Magnetic moments of SmPrCo17 (R3m)

The starting structure is Materials Project mp-1219785.

VASP relaxed the atoms and the lattice in PBE, with PBE PAW potentials (Co, Pr_3, Sm_3), a 520 eV cutoff, Gaussian smearing of 0.1 eV and 4×4×4 k-points along the computed cell's own vectors. The spins are collinear and spin–orbit coupling is left out, so no moment has an orbital part. An atom's moment is the part within a sphere round it, so the atoms' moments needn't add up to the cell's. In a test, such moments on V to Ni lay typically 0.2 to 0.4 μB from measured ordered moments.

Computing times, on virtual CPUs of a shared server
Method | k-points | Work | Runs | Total CPU time
PBE (VASP) | 4×4×4 | 1 cell of 19 atoms, relaxed | 2 | 43 min
A total includes any relaxation, mostly from another method's geometry, and further runs for band edges, spin states, other properties or references, whose cells and meshes can differ.

The 4f electrons of Pr are frozen in the core, as in Pr³⁺, so no computed moment includes theirs. By Hund's rules the free ion has 3.2 μB, from spin and orbit together, and a crystal's field can lower that. The 4f electrons of Sm are frozen in the core, as in Sm³⁺, so no computed moment includes theirs. By Hund's rules the free ion has 0.71 μB, from spin and orbit together, and a crystal's field can lower that. The PBE formation energy is against the pure elements, each relaxed by the same method, and has no fitted corrections. In a test on known compounds, such values lay typically 0.05 eV per atom from measured enthalpies, and over 0.18 in one case of ten. It doesn't show whether the crystal is stable against other compounds.

The crystal is trigonal (R3m). Its 19-atom cell in extended XYZ format, in Å:
19
Lattice="4.182 2.4145 4.0526 -4.182 2.4145 4.0526 0 -4.829 4.0526" pbc="T T T"
Co -1.798 2.411 4.054
Co 2.987 0.351 4.054
Co -1.189 -2.763 4.054
Co 1.189 -2.763 4.054
Co -2.987 0.351 4.054
Co 1.798 2.411 4.054
Co 0 -2.455 6.226
Co -2.126 1.227 6.226
Co 2.126 1.227 6.226
Co 0 2.451 5.923
Co 2.122 -1.225 5.923
Co -2.122 -1.225 5.923
Co 0 -2.409 2.032
Co -2.086 1.204 2.032
Co 2.086 1.204 2.032
Co 0 0 10.996
Co 0 0 1.171
Pr 0 0 7.961
Sm 0 0 4.183

Spin moments in μB, without the 4f electrons of Pr and Sm, in the same order of atoms:
PBE: 1.55 1.55 1.55 1.55 1.55 1.55 1.51 1.51 1.51 1.51 1.51 1.51 1.56 1.56 1.56 1.65 1.65 −0.24 −0.25

Net spin moment of the 19-atom cell, without the 4f electrons of Pr and Sm: PBE gives 25.05 μB
Formation energy: PBE gives −0.054 eV/atom
Volume: PBE gives 12.92 Å³ per atom

In PBE the state given has parallel spins, and no gap or one of under 0.1 eV. Its spins started with sizes of 2.5 μB on Co. The crystal was relaxed from a start with parallel spins. No other order was tried, so the true one is left open. The relaxation kept the symmetry of the atoms and their starting spins. Any distortions of under 0.02 Å were then averaged out.